Relaxed structures: NiTa2O6

The amount of Ag in NiTa2O6 was varied, by putting it in place of one Ta atom in cells of 36 and 18 atoms. In each cell the atoms and the lattice relaxed.

NiTa2O6 (P42/mnm), spin-polarized, relaxed in vdW-DF2 (VASP):
{"group": "P4_2/mnm", "cell": {"a": 4.84, "c": 9.326}, "sites": [["Ni", "2a", 0, 0, 0], ["O", "4f", 0.1895, 0.8105, 0.5], ["O", "8j", 0.203, 0.797, 0.1755], ["Ta", "4e", 0, 0, 0.3311]]}

Ag substituting for Ta in NiTa2O6 (P42/mnm), 12.5% Ag, spin-polarized, relaxed in r2SCAN (our DFT code):
36
Lattice="4.7247 4.7247 0 4.7028 -4.7028 0 -0.011 -4.7138 -9.073" pbc="T T T"
O 1.449 -3.253 -9.068
O 3.253 -1.449 -9.068
Ni 4.714 0.011 -9.051
O 8.469 -3.744 -7.581
O 5.662 -0.937 -7.581
O 5.645 -5.645 -7.519
O 3.76 -3.76 -7.519
Ta 2.351 -2.351 -7.529
Ta 7.065 -2.34 -7.528
O 3.294 -6.112 -6.106
Ta 4.703 -4.703 -6.082
O 6.112 -3.294 -6.106
O 1.489 -3.213 -5.996
O 3.213 -1.489 -5.996
Ag 4.714 0.011 -6.037
O 5.597 -5.597 -4.536
O 3.809 -3.809 -4.536
Ni 2.351 -2.351 -4.532
Ni 7.065 -2.34 -4.544
O 5.671 -0.946 -4.466
O 3.757 0.968 -4.466
Ta 4.714 0.011 -3.063
Ta 4.703 -4.703 -3.011
O 6.109 -3.296 -2.964
O 3.282 -1.421 -3.028
O 8.021 -1.385 -2.964
O 6.145 1.443 -3.028
O 3.753 -3.753 -1.567
O 0.95 -0.95 -1.567
O 5.657 -0.933 -1.588
O 3.77 0.955 -1.588
Ta 2.351 -2.351 -1.523
Ta 7.065 -2.34 -1.52
O 3.255 -1.448 -0.02
Ni 4.714 0.011 -0.018
O 6.173 1.47 -0.02

Ag substituting for Ta in NiTa2O6 (P42/mnm), 12.5% Ag, spin-polarized, relaxed in PBEsol (our DFT code) (doubtful):
36
Lattice="4.7292 4.7292 0 4.6648 -4.6648 0 -0.0322 -4.697 -9.0179" pbc="T T T"
O 1.421 -3.244 -9.005
O 3.244 -1.421 -9.005
O 8.424 -3.695 -7.684
O 5.634 -0.905 -7.684
O 5.589 -5.589 -7.498
O 3.74 -3.74 -7.498
Ta 7.029 -2.3 -7.499
Ta 2.332 -2.332 -7.43
O 3.25 -6.08 -6.063
Ta 4.665 -4.665 -6.066
O 6.08 -3.25 -6.063
Ag 4.697 0.032 -6.022
O 1.482 -3.183 -5.928
O 3.183 -1.482 -5.928
O 5.566 -5.566 -4.499
O 3.764 -3.764 -4.499
Ni 2.332 -2.332 -4.492
Ni 7.029 -2.3 -4.464
O 5.701 -0.972 -4.392
O 3.693 1.037 -4.392
Ta 4.697 0.032 -3.098
Ta 4.665 -4.665 -3.008
O 3.258 -1.407 -2.999
O 6.136 1.472 -2.999
O 6.066 -3.263 -2.941
O 7.993 -1.337 -2.941
O 5.621 -0.892 -1.565
O 3.773 0.957 -1.565
O 3.753 -3.753 -1.479
Ta 2.332 -2.332 -1.505
Ta 7.029 -2.3 -1.478
O 0.911 -0.911 -1.479
Ni 4.665 -4.665 -0.021
O 3.253 -1.412 -0.039
Ni 4.697 0.032 -0.039
O 6.141 1.476 -0.039

Ag substituting for Ta in NiTa2O6 (P42/mnm), 12.5% Ag, spin-polarized, relaxed in vdW-DF2 (VASP) (doubtful):
36
Lattice="4.8565 4.8565 0 4.7944 -4.7944 0 -0.031 -4.8255 -9.3324" pbc="T T T"
O 1.477 -3.317 -9.32
O 3.317 -1.477 -9.32
O 8.65 -3.794 -7.94
O 5.795 -0.939 -7.94
Ta 7.223 -2.366 -7.765
O 5.748 -5.748 -7.721
O 3.841 -3.841 -7.721
Ta 2.397 -2.397 -7.704
O 3.343 -6.246 -6.314
Ta 4.794 -4.794 -6.279
O 6.246 -3.343 -6.314
O 1.533 -3.261 -6.166
O 3.261 -1.533 -6.166
Ag 4.825 0.031 -6.24
O 5.703 -5.703 -4.656
O 3.886 -3.886 -4.656
Ni 2.397 -2.397 -4.652
Ni 7.223 -2.366 -4.628
O 5.831 -0.974 -4.529
O 3.82 1.036 -4.529
Ta 4.825 0.031 -3.176
Ta 4.794 -4.794 -3.111
O 3.351 -1.443 -3.07
O 6.3 1.505 -3.07
O 6.229 -3.36 -3.011
O 8.216 -1.372 -3.011
O 3.851 -3.851 -1.569
Ta 2.397 -2.397 -1.559
O 0.944 -0.944 -1.569
O 5.784 -0.928 -1.631
O 3.866 0.99 -1.631
Ta 7.223 -2.366 -1.534
Ni 4.794 -4.794 -0.023
O 3.325 -1.469 -0.042
Ni 4.825 0.031 -0.042
O 6.326 1.531 -0.042

Ag substituting for Ta in NiTa2O6 (P42/mnm), 12.5% Ag, spin-polarized, relaxed in r2SCAN+rVV10 (our DFT code):
36
Lattice="4.7069 4.7069 0 4.6866 -4.6866 0 -0.0101 -4.6967 -9.0617" pbc="T T T"
O 1.441 -3.246 -9.057
O 3.246 -1.441 -9.057
Ni 4.697 0.01 -9.041
O 8.439 -3.733 -7.572
O 5.641 -0.934 -7.572
O 5.625 -5.625 -7.514
O 3.748 -3.748 -7.514
Ta 2.343 -2.343 -7.517
Ta 7.04 -2.333 -7.52
O 3.282 -6.091 -6.093
Ta 4.687 -4.687 -6.073
O 6.091 -3.282 -6.093
O 1.483 -3.204 -5.986
O 3.204 -1.483 -5.986
Ag 4.697 0.01 -6.03
O 5.582 -5.582 -4.53
O 3.792 -3.792 -4.53
Ni 2.343 -2.343 -4.525
Ni 7.04 -2.333 -4.539
O 5.654 -0.947 -4.463
O 3.74 0.967 -4.463
Ta 4.697 0.01 -3.062
Ta 4.687 -4.687 -3.009
O 6.089 -3.284 -2.965
O 3.27 -1.416 -3.026
O 7.991 -1.382 -2.965
O 6.123 1.437 -3.026
O 3.741 -3.741 -1.56
O 0.946 -0.946 -1.56
O 5.636 -0.929 -1.583
O 3.757 0.949 -1.583
Ta 2.343 -2.343 -1.519
Ta 7.04 -2.333 -1.515
O 3.247 -1.439 -0.019
Ni 4.697 0.01 -0.019
O 6.146 1.46 -0.019

Ag substituting for Ta in NiTa2O6 (P42/mnm), 12.5% Ag, spin-polarized, relaxed in HSE06 (our DFT code):
36
Lattice="4.7292 4.7292 0 4.7137 -4.7137 0 -0.0078 -4.7215 -9.0679" pbc="T T T"
O 1.463 -3.251 -9.059
O 3.251 -1.463 -9.059
Ni 4.721 0.008 -9.045
O 5.665 -5.665 -7.501
O 3.763 -3.763 -7.501
O 8.489 -3.76 -7.519
Ta 2.357 -2.357 -7.541
Ta 7.078 -2.349 -7.517
O 5.668 -0.938 -7.519
O 3.309 -6.118 -6.12
Ta 4.714 -4.714 -6.075
O 6.118 -3.309 -6.12
O 1.495 -3.219 -5.988
O 3.219 -1.495 -5.988
Ag 4.721 0.008 -6.026
Ni 7.078 -2.349 -4.555
O 5.601 -5.601 -4.534
O 3.826 -3.826 -4.534
Ni 2.357 -2.357 -4.532
O 5.646 -0.917 -4.495
O 3.797 0.933 -4.495
Ta 4.721 0.008 -3.052
Ta 4.714 -4.714 -3.004
O 6.12 -3.308 -2.951
O 3.288 -1.425 -3.03
O 8.037 -1.391 -2.951
O 6.155 1.441 -3.03
O 3.754 -3.754 -1.586
O 0.959 -0.959 -1.586
O 5.672 -0.942 -1.601
O 3.771 0.958 -1.601
Ta 2.357 -2.357 -1.523
Ta 7.078 -2.349 -1.533
O 3.25 -1.464 -0.018
Ni 4.721 0.008 -0.014
O 6.193 1.48 -0.018

Ag substituting for Ta in NiTa2O6 (P42/mnm), 25% Ag, spin-polarized, relaxed in r2SCAN (our DFT code):
18
Lattice="4.6869 0.0886 0 0.0886 4.6869 0 0 0 9.055" pbc="T T T"
O 3.772 1.003 1.3
O 1.003 3.772 1.3
Ta 2.388 2.388 1.575
Ag 0 0 2.967
O 1.547 1.547 3.118
O 3.228 3.228 3.118
Ni 2.388 2.388 4.569
O 3.684 1.091 4.672
O 1.091 3.684 4.672
Ta 0 0 5.934
O 1.441 1.441 6.071
O 3.334 3.334 6.071
O 3.81 0.965 7.546
O 0.965 3.81 7.546
Ta 2.388 2.388 7.587
Ni 0 0 8.991
O 1.475 1.475 9.02
O 3.301 3.301 9.02

Ag substituting for Ta in NiTa2O6 (P42/mnm), 25% Ag, spin-polarized, relaxed in PBEsol (our DFT code) (doubtful):
18
Lattice="4.6647 0.0705 0 0.0705 4.6647 0 0 0 9.0428" pbc="T T T"
O 3.757 0.978 1.307
O 0.978 3.757 1.307
Ta 2.368 2.368 1.564
Ag 0 0 2.995
O 1.527 1.527 3.106
O 3.208 3.208 3.106
Ni 2.368 2.368 4.561
O 3.659 1.076 4.658
O 1.076 3.659 4.658
Ta 0 0 5.925
O 1.431 1.431 6.062
O 3.305 3.305 6.062
O 3.788 0.947 7.538
O 0.947 3.788 7.538
Ta 2.368 2.368 7.565
Ni 0 0 8.98
O 1.444 1.444 9.008
O 3.291 3.291 9.008

Ag substituting for Ta in NiTa2O6 (P42/mnm), 25% Ag, spin-polarized, relaxed in vdW-DF2 (VASP) (doubtful):
18
Lattice="4.809 0.0874 0 0.0874 4.809 0 0 0 9.3387" pbc="T T T"
O 3.869 1.027 1.36
O 1.027 3.869 1.36
Ta 2.448 2.448 1.606
Ag 0 0 3.075
O 1.591 1.591 3.182
O 3.306 3.306 3.182
Ni 2.448 2.448 4.702
O 3.793 1.103 4.824
O 1.103 3.793 4.824
Ta 0 0 6.142
O 1.472 1.472 6.292
O 3.425 3.425 6.292
O 3.9 0.996 7.765
Ta 2.448 2.448 7.811
O 0.996 3.9 7.765
Ni 0 0 9.273
O 1.52 1.52 9.301
O 3.377 3.377 9.301

Ag substituting for Ta in NiTa2O6 (P42/mnm), 25% Ag, spin-polarized, relaxed in r2SCAN+rVV10 (our DFT code):
18
Lattice="4.6696 0.0835 0 0.0835 4.6696 0 0 0 9.0415" pbc="T T T"
O 3.758 0.996 1.297
O 0.996 3.758 1.297
Ta 2.377 2.377 1.576
Ag 0 0 2.963
O 1.536 1.536 3.117
O 3.217 3.217 3.117
Ni 2.377 2.377 4.563
O 3.669 1.084 4.66
O 1.084 3.669 4.66
Ta 0 0 5.923
O 1.435 1.435 6.058
O 3.318 3.318 6.058
O 3.795 0.958 7.536
O 0.958 3.795 7.536
Ta 2.377 2.377 7.578
Ni 0 0 8.978
O 1.463 1.463 9.009
O 3.29 3.29 9.009
